Orthorhombic GaNbF8 from first principles

GaNbF8 was derived from InNbF8 (Amm2; itself made from GeF4 by substitution) by replacing In by Ga.

Method
VASP relaxed the cell in HSE06+D3, with PBE PAW potentials (F, Ga_d, Nb_sv), a 520 eV cutoff, Gaussian smearing of 0.02 eV, 25% exact exchange screened at 0.2 1/Å, and energies, forces and stresses corrected to twice the k-points along each axis by r2SCAN's change. That geometry also served for G0W0@PBEsol (VASP). A copy was also relaxed with r2SCAN+D3(BJ) (VASP).

Computing times, on virtual CPUs of a shared AMD EPYC server
Method | k-points | One run
HSE06+D3 (VASP) | 2×3×3 | 5.3 min on 6 CPUs
r2SCAN+D3(BJ) (VASP) | 4×6×6 | 4.7 min on 1 CPU
r2SCAN+rVV10 (VASP) | 4×6×6 | 3.2 min on 4 CPUs
TASK (VASP) | 4×6×6 | 24 min on 1 CPU
DD-RSH-CAM (VASP) | 2×3×3 | 3.9 min on 6 CPUs
G0W0@PBEsol (VASP) | 3×4×4 | 6.7 min on 16 CPUs
evGW0@r2SCAN (VASP) | 2×2×2 | 5.1 min on 6 CPUs
G0W0+BSE (VASP) | 3×5×5 | 4.8 min on 16 CPUs
One run is the wall time to compute the 10-atom cell from scratch, at fixed geometry with those k-points, plus any analysis of its bands, orbitals and charges, which differs between methods. One run of DD-RSH-CAM (VASP) leaves out the run for its permittivity. Semilocal runs correct the energies, forces and stresses of HSE06+D3 (VASP) for a coarse k-mesh, and a single run's time leaves them out. The time of a method with +BSE in its name includes its semilocal bands and screening, but not the run whose gap it borrows.

An atom moved by 1.3 Å as the cell relaxed, so its bonds may not be those that it was built with. The cell's proportions changed by 53% as it relaxed. The G0W0@PBEsol gap is rough, as its basis and k-mesh aren't fully converged. Optical values are for the mean permittivity over polarisations, from direct transitions, broadened by 0.1 eV or more, and lack excitons, local fields and phonons. They have a k-mesh of their own (8×12×12), which can leave them a few per cent off. For G0W0@PBEsol they come from the transitions of r2SCAN+D3(BJ), all moved by the difference between the direct gaps, which can jump by a few tenths of an eV where that gap changes its k-point or its bands. For HSE06+D3 they come from its own bands, often on a coarser mesh. The onset of absorption is not the band gap. In tests on known crystals, it was typically 23% too low in PBEsol and 8% too low in r2SCAN, but 9% too high with the hybrid HSE06. HSE06+D3 (VASP): In tests on layered crystals, this functional mostly had a layer's own lattice within 1%, but put the layers 2 to 3% too far apart. The HSE06+D3 k-mesh is coarse, which can put its gap about 0.1 eV off.

Structure
The crystal is orthorhombic, Cmmm (No. 65), with a = 5.700 Å, b = 8.062 Å, c = 5.641 Å. Its sites are F 4i (0, 0.214, 0), 8o (0.260, 0, 0.260), 4j (0, 0.271, 1/2); Nb 2c (0, 1/2, 1/2); Ga 2a (0, 0, 0).

Stability
At 0 K, the machine-learned potential PET-MAD-S 1.6+D3(BJ) finds no imaginary vibration in a supercell of 80 atoms.

Properties
Method | Band gap (eV) | Formation energy (eV/atom) | Volume per atom (Å³) | Onset of strong absorption (10 per μm), in eV
HSE06+D3 | 5.57 | n/a | 12.96 | 7.65
G0W0@PBEsol | 7.78 | n/a | n/a | 8.75
r2SCAN+D3(BJ) | 3.65 | −3.060 | 12.18 | 5.97

In HSE06+D3 the gap is nearly direct; the conduction edge is mainly Nb d. The self-consistent evGW0@r2SCAN in the program VASP gives a band gap of 8.48 eV. Excitons were added by the Bethe-Salpeter equation (G0W0+BSE, in VASP), on PBEsol bands moved rigidly to the gap of G0W0@PBEsol. In tests, such excitons' binding energies lay up to 35% above those of published calculations. The ions are held still. In a polar crystal their screening weakens the real binding, at times severalfold if it is well under 1 eV. The equation's k-mesh and limited bands can put its refractive index 5% off, or 10% near the absorption edge. Too narrow a borrowed gap puts the excitons too low by as much, and an index too high. In G0W0+BSE, the lowest direct exciton's binding energy is 1.72 eV and the mean refractive index at 589 nm is 1.56. The binding energy counts from the smallest direct gap, and that exciton is dark or weak.